Relaxed structures: IrCo6Ni5

One point defect at a time was put into IrCo6Ni5: Ni-on-Co antisite (next to 4 Co, 2 Ir and 6 Ni); Co vacancy (next to 4 Co, 1 Ir and 7 Ni); Ni vacancy (site 3 of 3). The perfect cell has 36 atoms. Its lattice was held, and the atoms relaxed.

A neutral Ni-on-Co antisite (next to 4 Co, 2 Ir and 6 Ni) in IrCo6Ni5 (Cmmm), 36-atom cell, spin-polarized, relaxed in r2SCAN:
{"group": "Cmm2", "cell": {"a": 10.281, "b": 10.691, "c": 7.234}, "sites": [["Co", "2a", 0, 0, 0.2436], ["Co", "4d", 0.1693, 0.5, 0.7537], ["Co", "4d", 0.1699, 0.5, 0.2464], ["Co", "4e", 0, 0.3334, 0.2446], ["Co", "4e", 0, 0.3336, 0.7558], ["Co", "8f", 0.1679, 0.1666, 0.246], ["Co", "8f", 0.1701, 0.1681, 0.7539], ["Ir", "2b", 0, 0.5, 0.4997], ["Ir", "4e", 0, 0.1678, 0.5002], ["Ni", "2a", 0, 0, 0.7544], ["Ni", "2b", 0, 0.5, 0.0001], ["Ni", "4d", 0.166, 0, 0.9987], ["Ni", "4d", 0.1701, 0, 0.502], ["Ni", "4e", 0, 0.1673, 0.9997], ["Ni", "8f", 0.1671, 0.3337, 0.0006], ["Ni", "8f", 0.1723, 0.3339, 0.4995]]}

A neutral Ni-on-Co antisite (next to 4 Co, 2 Ir and 6 Ni) in IrCo6Ni5 (Cmmm), 36-atom cell, spin-polarized, relaxed in PBEsol:
{"group": "Cmm2", "cell": {"a": 10.427, "b": 10.476, "c": 7.099}, "sites": [["Co", "2a", 0, 0, 0.2437], ["Co", "4d", 0.1695, 0.5, 0.7538], ["Co", "4d", 0.1695, 0.5, 0.2462], ["Co", "4e", 0, 0.333, 0.2447], ["Co", "4e", 0, 0.3332, 0.7558], ["Co", "8f", 0.1687, 0.1665, 0.2459], ["Co", "8f", 0.1701, 0.1683, 0.7538], ["Ir", "2b", 0, 0.5, 0.5004], ["Ir", "4e", 0, 0.1672, 0.4998], ["Ni", "2a", 0, 0, 0.7555], ["Ni", "2b", 0, 0.5, 0.9996], ["Ni", "4d", 0.1663, 0, 0.9999], ["Ni", "4d", 0.1694, 0, 0.5005], ["Ni", "4e", 0, 0.1671, 0.0002], ["Ni", "8f", 0.166, 0.3334, 0.0005], ["Ni", "8f", 0.17, 0.3335, 0.4995]]}

A neutral Co vacancy (next to 4 Co, 1 Ir and 7 Ni) in IrCo6Ni5 (Cmmm), 36-atom cell, spin-polarized, relaxed in r2SCAN:
35
Lattice="0 0 7.2344 5.3454 5.1404 0 -5.3454 5.1404 0" pbc="T T T"
Ni -1.75 3.433 0.009
Ni -3.564 5.109 0.03
Ni 1.782 6.911 0.049
Ni -0.032 8.574 0.009
Co -1.781 1.754 1.78
Co 0.005 3.407 1.784
Co -1.758 5.136 1.769
Co 5.322 5.136 1.769
Co 1.782 5.172 1.76
Co -3.564 6.842 1.781
Co -0.001 6.894 1.78
Co -1.787 8.547 1.784
Ni 0.02 1.729 3.617
Ni -1.721 3.384 3.625
Ni 1.782 3.364 3.618
Ir -3.564 5.046 3.552
Ir 0.036 5.167 3.616
Ir 3.528 5.167 3.616
Ni -1.802 6.87 3.617
Ni 1.782 6.995 3.576
Ni -0.061 8.524 3.625
Co -3.564 6.794 5.422
Co -1.775 1.76 5.459
Co 0.024 3.399 5.454
Co -1.773 5.123 5.47
Co 1.782 5.185 5.476
Co -0.007 6.9 5.459
Co -1.806 8.539 5.454
Co 1.782 8.546 5.47
Co -0.009 10.263 5.47
Ni 0.015 1.698 7.231
Ni 1.782 3.412 7.231
Ni 0.019 5.156 7.232
Ni 3.545 5.156 7.232
Ni -1.796 6.839 7.231

A neutral Co vacancy (next to 4 Co, 1 Ir and 7 Ni) in IrCo6Ni5 (Cmmm), 36-atom cell, spin-polarized, relaxed in PBEsol:
35
Lattice="0 0 7.0989 5.238 5.2137 0 -5.238 5.2137 0" pbc="T T T"
Ni -1.744 3.482 0.01
Ni -3.492 5.197 0.019
Ni 1.746 6.974 0.026
Ni -0.002 8.696 0.01
Co 1.746 1.749 1.745
Co -1.742 1.766 1.748
Co -0.008 3.455 1.746
Co -1.732 5.222 1.733
Co 1.746 5.235 1.732
Co 5.224 5.222 1.733
Co -0.004 6.979 1.748
Co -1.738 8.668 1.746
Ni -1.738 3.441 3.547
Ir -3.492 5.177 3.511
Ni 1.746 7.008 3.545
Ni -0.008 8.654 3.547
Ni 0.002 1.766 3.552
Ni 1.746 3.441 3.553
Ir 0.005 5.219 3.55
Ir 3.487 5.219 3.55
Ni -1.748 6.98 3.552
Co -3.492 6.928 5.332
Co -1.75 1.769 5.354
Co -0.005 3.45 5.356
Co -1.747 5.204 5.367
Co 1.746 5.234 5.373
Co 0.004 6.983 5.354
Co -1.741 8.664 5.356
Co 1.746 8.668 5.352
Co 0.001 10.417 5.367
Ni 0.007 1.731 7.092
Ni 1.746 3.477 7.094
Ni 0.004 5.218 7.095
Ni 3.488 5.218 7.095
Ni -1.753 6.944 7.092

A neutral Ni vacancy (site 3 of 3) in IrCo6Ni5 (Cmmm), 36-atom cell, spin-polarized, relaxed in r2SCAN:
{"group": "Amm2", "cell": {"a": 7.234, "b": 10.691, "c": 10.281}, "sites": [["Co", "4c", 0.2463, 0, 0.3359], ["Co", "4c", 0.2465, 0, 0.0018], ["Co", "4c", 0.2483, 0, 0.6623], ["Co", "8f", 0.2445, 0.1662, 0.8326], ["Co", "8f", 0.2463, 0.166, 0.1652], ["Co", "8f", 0.2466, 0.1671, 0.5027], ["Ir", "2b", 0.5, 0, 0.8315], ["Ir", "4e", 0.5, 0.1635, 0.3367], ["Ni", "2a", 0, 0, 0.1679], ["Ni", "2a", 0, 0, 0.5003], ["Ni", "2a", 0, 0, 0.8308], ["Ni", "2b", 0.5, 0, 0.1621], ["Ni", "4d", 0, 0.1658, 0.0002], ["Ni", "4d", 0, 0.1667, 0.6662], ["Ni", "4d", 0, 0.1671, 0.3338], ["Ni", "4e", 0.5, 0.1663, 0.0044], ["Ni", "4e", 0.5, 0.1667, 0.66]]}

A neutral Ni vacancy (site 3 of 3) in IrCo6Ni5 (Cmmm), 36-atom cell, spin-polarized, relaxed in PBEsol:
{"group": "Amm2", "cell": {"a": 7.099, "b": 10.476, "c": 10.427}, "sites": [["Co", "4c", 0.2447, 0, 0.335], ["Co", "4c", 0.2461, 0, 0.0017], ["Co", "4c", 0.2497, 0, 0.6614], ["Co", "8f", 0.2451, 0.167, 0.8328], ["Co", "8f", 0.2462, 0.1666, 0.1646], ["Co", "8f", 0.2474, 0.1657, 0.5028], ["Ir", "2b", 0.5, 0, 0.8316], ["Ir", "4e", 0.5, 0.1621, 0.3371], ["Ni", "2a", 0, 0, 0.1678], ["Ni", "2a", 0, 0, 0.4995], ["Ni", "2a", 0, 0, 0.831], ["Ni", "2b", 0.5, 0, 0.1635], ["Ni", "4d", 0, 0.1667, 0.6672], ["Ni", "4d", 0, 0.167, 0.3332], ["Ni", "4d", 0, 0.1675, 0.9996], ["Ni", "4e", 0.5, 0.1673, 0.0024], ["Ni", "4e", 0.5, 0.1683, 0.6637]]}
